Relaxed structures: Y4HfZrZn6

In Y4HfZrZn6, every Hf atom was replaced by Sc, Ti or Nb. Each began in the structure of Y4HfZrZn6, and the atoms and the lattice relaxed within its symmetry.

Y4HfZrZn6 (C2/m), relaxed in SG4 (VASP):
{"group": "C2/m", "cell": {"a": 14.606, "b": 4.853, "c": 8.414, "beta": 125.15}, "sites": [["Hf", "2a", 0, 0, 0], ["Y", "4i", 0.1626, 0, 0.4958], ["Y", "4i", 0.1633, 0.5, 0.9968], ["Zn", "4i", 0.0798, 0.5, 0.2434], ["Zn", "4i", 0.0804, 0, 0.7501], ["Zn", "4i", 0.2471, 0, 0.2471], ["Zr", "2d", 0, 0.5, 0.5]]}

Y4HfZrZn6 (C2/m), relaxed in vdW-DF-cx (SIESTA):
{"group": "C2/m", "cell": {"a": 14.564, "b": 4.837, "c": 8.389, "beta": 125.14}, "sites": [["Hf", "2a", 0, 0, 0], ["Y", "4i", 0.1625, 0, 0.4975], ["Y", "4i", 0.1633, 0.5, 0.9951], ["Zn", "4i", 0.0804, 0.5, 0.2423], ["Zn", "4i", 0.0805, 0, 0.7524], ["Zn", "4i", 0.2444, 0, 0.2452], ["Zr", "2d", 0, 0.5, 0.5]]}

Y4ZrScZn6 (C2/m), relaxed in PBEsol (our DFT code):
{"group": "C2/m", "cell": {"a": 14.649, "b": 4.858, "c": 8.442, "beta": 125.18}, "sites": [["Sc", "2a", 0, 0, 0], ["Y", "4i", 0.162, 0.5, 0.9995], ["Y", "4i", 0.1626, 0, 0.4915], ["Zn", "4i", 0.0801, 0.5, 0.2499], ["Zn", "4i", 0.082, 0, 0.7451], ["Zn", "4i", 0.2448, 0.5, 0.7471], ["Zr", "2d", 0, 0.5, 0.5]]}

Y4ZrScZn6 (C2/m), relaxed in HSE06 (our DFT code):
{"group": "C2/m", "cell": {"a": 14.893, "b": 4.936, "c": 8.602, "beta": 125.11}, "sites": [["Sc", "2a", 0, 0, 0], ["Y", "4i", 0.161, 0.5, 0.0002], ["Y", "4i", 0.1616, 0, 0.4894], ["Zn", "4i", 0.08, 0.5, 0.251], ["Zn", "4i", 0.083, 0, 0.7457], ["Zn", "4i", 0.2434, 0.5, 0.7468], ["Zr", "2d", 0, 0.5, 0.5]]}

Y4ZrTiZn6 (C2/m), spin-polarized, relaxed in PBEsol (our DFT code) (doubtful: two programs disagree under PBEsol):
{"group": "C2/m", "cell": {"a": 14.5, "b": 4.823, "c": 8.352, "beta": 124.93}, "sites": [["Ti", "2a", 0, 0, 0], ["Y", "4i", 0.1594, 0, 0.8335], ["Y", "4i", 0.1601, 0.5, 0.3205], ["Zn", "4i", 0.0796, 0.5, 0.9157], ["Zn", "4i", 0.0841, 0, 0.4161], ["Zn", "4i", 0.2487, 0.5, 0.7454], ["Zr", "2d", 0, 0.5, 0.5]]}

Y4ZrTiZn6 (C2/m), spin-polarized, relaxed in HSE06 (our DFT code):
{"group": "C2/m", "cell": {"a": 14.756, "b": 4.931, "c": 8.533, "beta": 124.96}, "sites": [["Ti", "2a", 0, 0, 0], ["Y", "4i", 0.1558, 0.5, 0.3163], ["Y", "4i", 0.1563, 0, 0.831], ["Zn", "4i", 0.0847, 0.5, 0.9195], ["Zn", "4i", 0.088, 0, 0.4246], ["Zn", "4i", 0.2479, 0.5, 0.7447], ["Zr", "2d", 0, 0.5, 0.5]]}

Y4ZrNbZn6 (C2/m), relaxed in PBEsol (our DFT code):
{"group": "C2/m", "cell": {"a": 14.455, "b": 4.82, "c": 8.3, "beta": 124.78}, "sites": [["Nb", "2a", 0, 0, 0], ["Y", "4i", 0.1599, 0, 0.8307], ["Y", "4i", 0.1613, 0.5, 0.3244], ["Zn", "4i", 0.0792, 0.5, 0.9167], ["Zn", "4i", 0.0827, 0, 0.4113], ["Zn", "4i", 0.2477, 0, 0.2499], ["Zr", "2d", 0, 0.5, 0.5]]}

Y4ZrNbZn6 (C2/m), relaxed in SG4 (VASP):
{"group": "C2/m", "cell": {"a": 14.474, "b": 4.826, "c": 8.314, "beta": 124.82}, "sites": [["Nb", "2a", 0, 0, 0], ["Y", "4i", 0.16, 0, 0.8307], ["Y", "4i", 0.1614, 0.5, 0.3246], ["Zn", "4i", 0.0791, 0.5, 0.9168], ["Zn", "4i", 0.0827, 0, 0.4112], ["Zn", "4i", 0.2475, 0, 0.2497], ["Zr", "2d", 0, 0.5, 0.5]]}

Y4ZrNbZn6 (C2/m), relaxed in HSE06 (our DFT code):
{"group": "C2/m", "cell": {"a": 14.672, "b": 4.905, "c": 8.425, "beta": 124.61}, "sites": [["Nb", "2a", 0, 0, 0], ["Y", "4i", 0.1587, 0, 0.8337], ["Y", "4i", 0.1603, 0.5, 0.3202], ["Zn", "4i", 0.079, 0.5, 0.9143], ["Zn", "4i", 0.0837, 0, 0.415], ["Zn", "4i", 0.2476, 0.5, 0.7439], ["Zr", "2d", 0, 0.5, 0.5]]}

Y4ZrNbZn6 (C2/m), relaxed in vdW-DF-cx (SIESTA):
{"group": "C2/m", "cell": {"a": 14.438, "b": 4.812, "c": 8.298, "beta": 124.91}, "sites": [["Nb", "2a", 0, 0, 0], ["Y", "4i", 0.1597, 0, 0.8292], ["Y", "4i", 0.1612, 0.5, 0.3253], ["Zn", "4i", 0.0797, 0.5, 0.9188], ["Zn", "4i", 0.0837, 0, 0.4105], ["Zn", "4i", 0.2453, 0, 0.2479], ["Zr", "2d", 0, 0.5, 0.5]]}
